Relaxed structures: Sc2ZrCoCu2Al3

One point defect at a time was put into Sc2ZrCoCu2Al3: Sc vacancy; Cu-on-Sc antisite; Zr vacancy. The perfect cell has 36 atoms. Its lattice was held, and the atoms relaxed.

Sc2ZrCoCu2Al3 (Amm2), relaxed in r2SCAN:
{"group": "Amm2", "cell": {"a": 3.998, "b": 11.351, "c": 6.456}, "sites": [["Al", "2b", 0.5, 0, 0.0373], ["Al", "4e", 0.5, 0.1188, 0.6782], ["Co", "2a", 0, 0, 0.799], ["Cu", "4e", 0.5, 0.1671, 0.298], ["Sc", "4d", 0, 0.204, 0.9996], ["Zr", "2a", 0, 0, 0.3917]]}

Sc2ZrCoCu2Al3 (Amm2), relaxed in PBEsol:
{"group": "Amm2", "cell": {"a": 3.945, "b": 11.314, "c": 6.446}, "sites": [["Al", "2b", 0.5, 0, 0.0387], ["Al", "4e", 0.5, 0.1195, 0.6779], ["Co", "2a", 0, 0, 0.798], ["Cu", "4e", 0.5, 0.167, 0.298], ["Sc", "4d", 0, 0.2038, 0.9998], ["Zr", "2a", 0, 0, 0.3918]]}

A neutral Sc vacancy in Sc2ZrCoCu2Al3 (Amm2), 36-atom cell, relaxed in r2SCAN:
35
Lattice="-3.9976 0 6.4556 -3.9976 0 -6.4556 0 -11.3508 0" pbc="T T T"
Sc -3.998 -2.341 -6.442
Zr -3.998 -5.711 -5.761
Co -3.998 -0.01 -5.231
Sc -3.998 -7.964 -3.226
Zr -3.998 -11.344 -2.533
Cu -5.977 -9.453 -1.93
Cu -2.018 -9.453 -1.93
Co -3.998 -5.595 -1.913
Cu -5.989 -1.922 -1.934
Cu -2.006 -1.922 -1.934
Al -5.987 -7.018 -1.153
Al -2.008 -7.018 -1.153
Al -6.007 -4.326 -1.133
Al -1.989 -4.326 -1.133
Al -5.978 -0.01 -0.253
Al -2.018 -0.01 -0.253
Sc -3.998 -9.047 0.01
Sc -3.998 -2.309 0.048
Zr -3.998 -5.681 0.721
Co -3.998 -11.322 1.306
Cu -5.995 -7.575 1.295
Cu -2 -7.575 1.295
Cu -5.996 -3.772 1.347
Cu -1.999 -3.772 1.347
Al -6.026 -10.004 2.071
Al -1.97 -10.004 2.071
Al -6.024 -1.346 2.075
Al -1.971 -1.346 2.075
Al -6.01 -5.671 2.997
Al -1.985 -5.671 2.997
Sc -3.998 -8 3.226
Sc -3.998 -3.367 3.24
Zr -3.998 -0.027 3.889
Co -3.998 -5.657 4.523
Sc -3.998 -9.036 6.424

A neutral Sc vacancy in Sc2ZrCoCu2Al3 (Amm2), 36-atom cell, relaxed in PBEsol:
35
Lattice="-3.9447 0 6.4463 -3.9447 0 -6.4463 0 -11.314 0" pbc="T T T"
Zr -3.945 -5.693 -5.762
Co -3.945 -0.001 -5.219
Sc -3.945 -7.945 -3.221
Zr -3.945 -11.301 -2.524
Cu -5.903 -9.425 -1.926
Cu -1.986 -9.425 -1.926
Co -3.945 -5.611 -1.894
Cu -5.895 -1.915 -1.932
Cu -1.995 -1.915 -1.932
Al -5.911 -7.005 -1.149
Al -1.979 -7.005 -1.149
Al -5.912 -4.298 -1.135
Al -1.977 -4.298 -1.135
Al -5.901 -0.01 -0.26
Al -1.989 -0.01 -0.26
Sc -3.945 -9.019 0.01
Sc -3.945 -2.3 0.058
Zr -3.945 -5.659 0.727
Co -3.945 -11.292 1.308
Cu -5.916 -7.549 1.295
Cu -1.973 -7.549 1.295
Cu -5.93 -3.758 1.345
Cu -1.96 -3.758 1.345
Al -5.942 -9.964 2.072
Al -1.947 -9.964 2.072
Al -5.962 -1.354 2.079
Al -1.927 -1.354 2.079
Al -5.942 -5.649 2.98
Al -1.947 -5.649 2.98
Sc -3.945 -7.971 3.22
Sc -3.945 -3.349 3.232
Zr -3.945 -0.03 3.882
Co -3.945 -5.629 4.514
Sc -3.945 -9.01 6.417
Sc -3.945 -2.329 6.443

A neutral Cu-on-Sc antisite in Sc2ZrCoCu2Al3 (Amm2), 36-atom cell, relaxed in r2SCAN:
36
Lattice="-3.9976 0 6.4556 -3.9976 0 -6.4556 0 -11.3508 0" pbc="T T T"
Zr -3.998 -5.681 -5.712
Co -3.998 -11.316 -5.288
Sc -3.998 -7.983 -3.203
Cu -3.998 -3.419 -3.239
Zr -3.998 -0.007 -2.585
Cu -5.898 -1.966 -1.995
Cu -2.098 -1.966 -1.995
Cu -5.99 -9.455 -1.946
Cu -2.005 -9.455 -1.946
Co -3.998 -5.645 -1.845
Al -5.996 -7.012 -1.127
Al -1.999 -7.012 -1.127
Al -5.982 -4.312 -1.114
Al -2.013 -4.312 -1.114
Al -5.979 -0.033 -0.29
Al -2.016 -0.033 -0.29
Sc -3.998 -9.036 0.003
Sc -3.998 -2.347 0.029
Zr -3.998 -5.663 0.761
Co -3.998 -11.347 1.257
Cu -6.005 -7.557 1.334
Cu -1.991 -7.557 1.334
Cu -6.06 -3.758 1.39
Cu -1.935 -3.758 1.39
Al -6.005 -10.012 2.051
Al -1.99 -10.012 2.051
Al -6.055 -1.353 2.057
Al -1.94 -1.353 2.057
Al -6.044 -5.633 3.028
Al -1.952 -5.633 3.028
Sc -3.998 -7.967 3.241
Sc -3.998 -3.346 3.244
Zr -3.998 -0.056 3.877
Co -3.998 -5.626 4.546
Sc -3.998 -9.021 6.42
Sc -3.998 -2.324 6.444

A neutral Cu-on-Sc antisite in Sc2ZrCoCu2Al3 (Amm2), 36-atom cell, relaxed in PBEsol:
36
Lattice="-3.9447 0 6.4463 -3.9447 0 -6.4463 0 -11.314 0" pbc="T T T"
Zr -3.945 -5.661 -5.712
Co -3.945 -11.273 -5.271
Sc -3.945 -7.959 -3.198
Cu -3.945 -3.417 -3.226
Zr -3.945 -0.004 -2.577
Cu -5.814 -1.955 -1.989
Cu -2.076 -1.955 -1.989
Cu -5.912 -9.426 -1.94
Cu -1.977 -9.426 -1.94
Co -3.945 -5.64 -1.839
Al -5.918 -6.999 -1.123
Al -1.972 -6.999 -1.123
Al -5.897 -4.286 -1.115
Al -1.993 -4.286 -1.115
Al -5.898 -0.032 -0.297
Al -1.991 -0.032 -0.297
Sc -3.945 -9.009 0.003
Sc -3.945 -2.338 0.036
Zr -3.945 -5.642 0.762
Cu -5.926 -7.532 1.331
Cu -1.963 -7.532 1.331
Co -3.945 -0.001 1.269
Cu -5.984 -3.746 1.381
Cu -1.905 -3.746 1.381
Al -5.924 -9.97 2.054
Al -1.966 -9.97 2.054
Al -5.988 -1.358 2.059
Al -1.901 -1.358 2.059
Al -5.968 -5.612 3.011
Al -1.922 -5.612 3.011
Sc -3.945 -7.941 3.234
Sc -3.945 -3.33 3.236
Zr -3.945 -0.061 3.872
Co -3.945 -5.606 4.537
Sc -3.945 -8.995 6.411
Sc -3.945 -2.313 6.426

A neutral Zr vacancy in Sc2ZrCoCu2Al3 (Amm2), 36-atom cell, relaxed in r2SCAN:
{"group": "Amm2", "cell": {"a": 11.351, "b": 7.995, "c": 12.911}, "sites": [["Al", "4d", 0, 0.2447, 0.4821], ["Al", "4e", 0.5, 0.2485, 0.7303], ["Al", "8f", 0.1179, 0.2481, 0.1617], ["Al", "8f", 0.3812, 0.2472, 0.41], ["Co", "2a", 0, 0, 0.1015], ["Co", "2a", 0, 0, 0.6065], ["Co", "2b", 0.5, 0, 0.3487], ["Co", "2b", 0.5, 0, 0.8508], ["Cu", "8f", 0.1672, 0.2449, 0.852], ["Cu", "8f", 0.3325, 0.2495, 0.1001], ["Sc", "4c", 0.1998, 0, 0.0012], ["Sc", "4c", 0.2029, 0, 0.4993], ["Sc", "4c", 0.2935, 0, 0.7479], ["Sc", "4c", 0.2988, 0, 0.249], ["Zr", "2a", 0, 0, 0.8079], ["Zr", "2b", 0.5, 0, 0.0516], ["Zr", "2b", 0.5, 0, 0.5553]]}

A neutral Zr vacancy in Sc2ZrCoCu2Al3 (Amm2), 36-atom cell, relaxed in PBEsol:
{"group": "Amm2", "cell": {"a": 11.314, "b": 7.889, "c": 12.893}, "sites": [["Al", "4d", 0, 0.2398, 0.4797], ["Al", "4e", 0.5, 0.2481, 0.73], ["Al", "8f", 0.1182, 0.2456, 0.1622], ["Al", "8f", 0.3808, 0.2479, 0.4109], ["Co", "2a", 0, 0, 0.0947], ["Co", "2a", 0, 0, 0.6076], ["Co", "2b", 0.5, 0, 0.3496], ["Co", "2b", 0.5, 0, 0.8517], ["Cu", "8f", 0.1673, 0.2471, 0.8515], ["Cu", "8f", 0.3324, 0.2491, 0.1007], ["Sc", "4c", 0.2006, 0, 0], ["Sc", "4c", 0.2042, 0, 0.5], ["Sc", "4c", 0.2934, 0, 0.7483], ["Sc", "4c", 0.2997, 0, 0.2493], ["Zr", "2a", 0, 0, 0.8087], ["Zr", "2b", 0.5, 0, 0.0525], ["Zr", "2b", 0.5, 0, 0.5557]]}
